Eu6FeCoC8 (P-1)

This crystal was derived from Ca3CoC4 (C2/m) by replacing Ca by Ba, then replacing 50% of the Co by Fe in an ordered pattern, then replacing Ba by Eu.

How was it computed?
The geometry is from PBEsol (420 eV cutoff) under symmetry constraints. Values from the machine-learned potential PET-OMat-S follow a separate relaxation.

Computing times, on virtual CPUs of a shared AMD EPYC server
Method | k-points | One run
PBEsol | 6×6×5 | 2.6 min on 4 CPUs
r2SCAN | 6×6×5 | 88 s on 6 CPUs
PET-OMat-S | n/a | under 1 s on 1 CPU
One run is the wall time to compute the 16-atom cell from scratch, at fixed geometry with those k-points, plus any analysis of its bands, orbitals and charges, which differs between methods.

The formation energy's elemental references include diamond-cubic C. PBEsol: Without U the 4f levels lie too near the Fermi level. Bulk Eu6FeCoC8 was computed with parallel spins. At its relaxed geometry under PBEsol, the lower of two antiparallel starts ends within 15 meV per magnetic atom, so the true order is left open.

Where are the atoms?
The crystal is triclinic (P-1). Its primitive cell in extended XYZ format, in Å:
16
Lattice="-0.3796 -3.6999 4.0293 0.377 -3.6989 -4.0282 8.2925 1.8531 -0.1112" pbc="T T T"
C 5.524 -3.694 -1.063
C 5.503 -0.001 -1.051
C 2.787 -5.545 0.941
C 2.766 -1.852 0.953
C 6.791 -3.696 -1.437
C 6.773 0.003 -1.426
C 1.517 -5.549 1.316
C 1.499 -1.85 1.327
Eu 0 0 0
Eu -0.001 -3.699 0.001
Eu 3.006 -3.694 -1.143
Eu 2.622 -3.702 2.889
Eu 5.668 -1.844 -2.999
Eu 5.283 -1.851 1.033
Fe 0.188 -1.849 -2.014
Co -0.19 -1.85 2.015

What does the calculation predict?
Property | Method and value
Formation energy (eV/atom) | PET-OMat-S gives −0.144
Volume per atom (Å³) | PET-OMat-S gives 16.47
Bulk modulus (GPa) | PET-OMat-S gives 74

The hybrid HSE06 in a DFT program has no result, as its electronic state failed the program's own checks.

What is known of its stability?
At 0 K, PET-OMat-S finds it unstable, with imaginary vibration at the zone centre (down to 34i cm⁻¹).